Crystal record: WHfS4 (Imma)

WHfS4 was built from WSnS4 (Imma; itself made from SnS2 by substitution) by replacing Sn by Hf.

How was it computed?
We optimised the atoms and lattice with plane-wave PBEsol, keeping the symmetry. For comparison we relaxed it with the machine-learned potential PET-OMAD-S and r2SCAN.

Computing times, on virtual CPUs of a shared Intel Xeon (Granite Rapids) server
Method | k-points | One run
PBEsol | 6×6×6 | 2.6 min on 1 CPU
r2SCAN | 6×6×6 | 4.2 min on 1 CPU
PET-OMAD-S | n/a | under 1 s on 1 CPU
One run is the wall time to compute the 12-atom cell from scratch, at fixed geometry with those k-points, plus any analysis of its bands, orbitals and charges, which differs between methods.

A machine-learned potential finds that this structure, once disturbed, distorts and gains at least 43 meV per atom. The density of states is a broadened average over interpolated bands, and can be 20% or more from the value at the Fermi level itself. The formation energy's elemental references include the S8 molecule.

Where are the atoms?
{"space_group": "Imma (No. 74)", "abc_angstrom": [6.591, 7.2, 9.7], "angles": [90, 90, 90], "sites": [["S", "8h", 0, 0.0043, 0.2408], ["S", "8i", 0.2344, 0.75, 0.0001], ["Hf", "4b", 0, 0, 0.5], ["W", "4c", 0.25, 0.25, 0.25]]}

What does the calculation predict?
Property | Method and value
Formation energy (eV/atom) | PBEsol gives −1.036, PET-OMAD-S gives −1.020, r2SCAN gives −1.133
Volume per atom (Å³) | PBEsol gives 19.18, PET-OMAD-S gives 18.93, r2SCAN gives 20.28
Bulk modulus (GPa) | PET-OMAD-S gives 60
Density of states within 0.4 eV of E_F (states/eV per atom) | PBEsol gives 0.44, r2SCAN gives 0.45

It has no band gap in PBEsol, and the states at the Fermi level are mainly W d and S p.

What is known of its stability?
At 0 K, PET-OMAD-S finds it unstable, with imaginary vibration at the zone centre (down to 142i cm⁻¹).